Relaxed structures: MgCdTe2

In MgCdTe2, a fraction x of the Mg atoms was replaced by Zn. Every composition used one cell of 8 atoms with 2 of these sites, and the atoms and the lattice relaxed.

MgCdTe2 (Pmc21), relaxed in LDA+U (our DFT code):
{"group": "Pmc2_1", "cell": {"a": 4.527, "b": 7.794, "c": 7.393}, "sites": [["Cd", "2b", 0.5, 0.3332, 0.5014], ["Mg", "2a", 0, 0.1674, 0.0003], ["Te", "2a", 0, 0.1653, 0.3736], ["Te", "2b", 0.5, 0.331, 0.8773]]}

MgCdTe2 (Pmc21), relaxed in mBEEF (VASP):
{"group": "Pmc2_1", "cell": {"a": 4.614, "b": 7.955, "c": 7.537}, "sites": [["Cd", "2b", 0.5, 0.333, 0.5012], ["Mg", "2a", 0, 0.1666, 0.0004], ["Te", "2a", 0, 0.163, 0.3717], ["Te", "2b", 0.5, 0.3289, 0.8793]]}

MgCdTe2 (Pmc21), relaxed in HSEsol (VASP):
{"group": "Pmc2_1", "cell": {"a": 4.565, "b": 7.877, "c": 7.452}, "sites": [["Cd", "2b", 0.5, 0.3328, 0.5012], ["Mg", "2a", 0, 0.1671, 0.0001], ["Te", "2a", 0, 0.1641, 0.373], ["Te", "2b", 0.5, 0.3306, 0.8784]]}

MgZnCd2Te4 (Pm), relaxed in r2SCAN (our DFT code):
{"group": "Pm", "cell": {"a": 7.449, "b": 4.529, "c": 7.86, "beta": 90.09}, "sites": [["Cd", "1b", 0.0012, 0.5, 0.3335], ["Cd", "1b", 0.504, 0.5, 0.6719], ["Mg", "1a", 0.4997, 0, 0.1629], ["Te", "1a", 0.3573, 0, 0.8359], ["Te", "1a", 0.8751, 0, 0.1508], ["Te", "1b", 0.3818, 0.5, 0.3317], ["Te", "1b", 0.8858, 0.5, 0.6801], ["Zn", "1a", 0.0002, 0, 0.8333]]}

MgZnCd2Te4 (Pm), relaxed in PBEsol (VASP):
{"group": "Pm", "cell": {"a": 7.391, "b": 4.495, "c": 7.792, "beta": 90.08}, "sites": [["Cd", "1b", 0.0007, 0.5, 0.3337], ["Cd", "1b", 0.5046, 0.5, 0.6724], ["Mg", "1a", 0.4999, 0, 0.163], ["Te", "1a", 0.3572, 0, 0.8345], ["Te", "1a", 0.8766, 0, 0.1507], ["Te", "1b", 0.3807, 0.5, 0.3333], ["Te", "1b", 0.8856, 0.5, 0.68], ["Zn", "1a", 0, 0, 0.8323]]}

MgZnCd2Te4 (Pm), relaxed in LDA+U (our DFT code):
{"group": "Pm", "cell": {"a": 7.308, "b": 4.442, "c": 7.694, "beta": 90.08}, "sites": [["Cd", "1b", 0.0008, 0.5, 0.334], ["Cd", "1b", 0.5045, 0.5, 0.6721], ["Mg", "1a", 0.5002, 0, 0.1632], ["Te", "1a", 0.3578, 0, 0.8341], ["Te", "1a", 0.877, 0, 0.1516], ["Te", "1b", 0.38, 0.5, 0.3334], ["Te", "1b", 0.8847, 0.5, 0.6794], ["Zn", "1a", 0.0002, 0, 0.8322]]}

MgZnCd2Te4 (Pm), relaxed in r2SCAN+D4 (our DFT code):
{"group": "Pm", "cell": {"a": 7.42, "b": 4.508, "c": 7.826, "beta": 90.1}, "sites": [["Cd", "1b", 0.0012, 0.5, 0.3335], ["Cd", "1b", 0.5043, 0.5, 0.672], ["Mg", "1a", 0.4998, 0, 0.1629], ["Te", "1a", 0.3572, 0, 0.836], ["Te", "1a", 0.8748, 0, 0.1506], ["Te", "1b", 0.3818, 0.5, 0.3318], ["Te", "1b", 0.8859, 0.5, 0.68], ["Zn", "1a", 0.0002, 0, 0.8331]]}

MgZnCd2Te4 (Pm), relaxed in HSEsol (VASP):
{"group": "Pm", "cell": {"a": 7.369, "b": 4.48, "c": 7.781, "beta": 90.07}, "sites": [["Cd", "1b", 0.0008, 0.5, 0.3334], ["Cd", "1b", 0.504, 0.5, 0.6721], ["Mg", "1a", 0.5, 0, 0.1633], ["Te", "1a", 0.3581, 0, 0.8355], ["Te", "1a", 0.8762, 0, 0.1511], ["Te", "1b", 0.3809, 0.5, 0.3331], ["Te", "1b", 0.8853, 0.5, 0.6791], ["Zn", "1a", 0, 0, 0.8323]]}

MgZnCd2Te4 (Pm), relaxed in HSE06 (VASP):
{"group": "Pm", "cell": {"a": 7.451, "b": 4.534, "c": 7.873, "beta": 90.06}, "sites": [["Cd", "1b", 0.001, 0.5, 0.3332], ["Cd", "1b", 0.5035, 0.5, 0.6715], ["Mg", "1a", 0.4997, 0, 0.1632], ["Te", "1a", 0.3588, 0, 0.8365], ["Te", "1a", 0.8747, 0, 0.1517], ["Te", "1b", 0.3818, 0.5, 0.3314], ["Te", "1b", 0.8855, 0.5, 0.6792], ["Zn", "1a", 0.0001, 0, 0.8333]]}

MgZnCd2Te4 (Pm), relaxed in LDA (CP2K):
{"group": "Pm", "cell": {"a": 7.355, "b": 4.466, "c": 7.74, "beta": 90.06}, "sites": [["Cd", "1b", 0.5057, 0.5, 0.6727], ["Cd", "1b", 0.9998, 0.5, 0.3347], ["Mg", "1a", 0.5004, 0, 0.162], ["Te", "1a", 0.3562, 0, 0.8333], ["Te", "1a", 0.8776, 0, 0.1504], ["Te", "1b", 0.3798, 0.5, 0.3337], ["Te", "1b", 0.8857, 0.5, 0.681], ["Zn", "1a", 0.9999, 0, 0.8322]]}

ZnCdTe2 (Pmc21), relaxed in LDA+U (our DFT code):
{"group": "Pmc2_1", "cell": {"a": 4.371, "b": 7.596, "c": 7.208}, "sites": [["Cd", "2b", 0.5, 0.3304, 0.5035], ["Te", "2a", 0, 0.1536, 0.3618], ["Te", "2b", 0.5, 0.3217, 0.8878], ["Zn", "2a", 0, 0.1628, 0.9995]]}

ZnCdTe2 (Pmc21), relaxed in r2SCAN+D4 (our DFT code):
{"group": "Pmc2_1", "cell": {"a": 4.434, "b": 7.731, "c": 7.325}, "sites": [["Cd", "2b", 0.5, 0.33, 0.5037], ["Te", "2a", 0, 0.1521, 0.3606], ["Te", "2b", 0.5, 0.3213, 0.8889], ["Zn", "2a", 0, 0.1623, 0.9994]]}

ZnCdTe2 (Pmc21), relaxed in HSEsol (VASP):
{"group": "Pmc2_1", "cell": {"a": 4.409, "b": 7.685, "c": 7.275}, "sites": [["Cd", "2b", 0.5, 0.3299, 0.5033], ["Te", "2a", 0, 0.1527, 0.3617], ["Te", "2b", 0.5, 0.322, 0.8881], ["Zn", "2a", 0, 0.1631, 0.9995]]}
